Relaxed structures: HfTiCoIn

In HfTiCoIn, every Hf atom was replaced by Sc, Zr or Ta. Each began in the structure of HfTiCoIn, and the atoms and the lattice relaxed within its symmetry.

HfTiCoIn (P4mm), spin-polarized, relaxed in PBEsol (VASP):
{"group": "P4mm", "cell": {"a": 2.966, "c": 7.623}, "sites": [["Co", "1b", 0.5, 0.5, 0.2265], ["Hf", "1a", 0, 0, 0.9989], ["In", "1b", 0.5, 0.5, 0.6912], ["Ti", "1a", 0, 0, 0.4056]]}

HfTiCoIn (P4mm), spin-polarized, relaxed in LDA (Quantum ESPRESSO):
{"group": "P4mm", "cell": {"a": 2.935, "c": 7.542}, "sites": [["Co", "1b", 0.5, 0.5, 0.2281], ["Hf", "1a", 0, 0, 0.9986], ["In", "1b", 0.5, 0.5, 0.6905], ["Ti", "1a", 0, 0, 0.405]]}

ScTiCoIn (P4mm), relaxed in LDA (Quantum ESPRESSO):
{"group": "P4mm", "cell": {"a": 3.032, "c": 7.1}, "sites": [["Co", "1b", 0.5, 0.5, 0.2404], ["In", "1b", 0.5, 0.5, 0.6849], ["Sc", "1a", 0, 0, 0.9949], ["Ti", "1a", 0, 0, 0.402]]}

ZrTiCoIn (P4mm), relaxed in LDA (Quantum ESPRESSO):
{"group": "P4mm", "cell": {"a": 3.04, "c": 7.134}, "sites": [["Co", "1b", 0.5, 0.5, 0.2535], ["In", "1b", 0.5, 0.5, 0.6814], ["Ti", "1a", 0, 0, 0.4014], ["Zr", "1a", 0, 0, 0.9859]]}

TaTiCoIn (P4mm), spin-polarized, relaxed in LDA (Quantum ESPRESSO) (doubtful):
{"group": "P4mm", "cell": {"a": 2.816, "c": 7.745}, "sites": [["Co", "1b", 0.5, 0.5, 0.2147], ["In", "1b", 0.5, 0.5, 0.7005], ["Ta", "1a", 0, 0, 0.9959], ["Ti", "1a", 0, 0, 0.4111]]}

TaTiCoIn (P4mm), held on the lattice of HfTiCoIn, spin-polarized, relaxed in PBEsol (VASP):
{"group": "P4mm", "cell": {"a": 2.965, "c": 7.623}, "sites": [["Co", "1b", 0.5, 0.5, 0.2105], ["In", "1b", 0.5, 0.5, 0.7025], ["Ta", "1a", 0, 0, 0.9997], ["Ti", "1a", 0, 0, 0.4095]]}

TaTiCoIn (P4mm), held on the lattice of HfTiCoIn, spin-polarized, relaxed in LDA (Quantum ESPRESSO):
{"group": "P4mm", "cell": {"a": 2.935, "c": 7.542}, "sites": [["Co", "1b", 0.5, 0.5, 0.2131], ["In", "1b", 0.5, 0.5, 0.7015], ["Ta", "1a", 0, 0, 0.999], ["Ti", "1a", 0, 0, 0.4085]]}
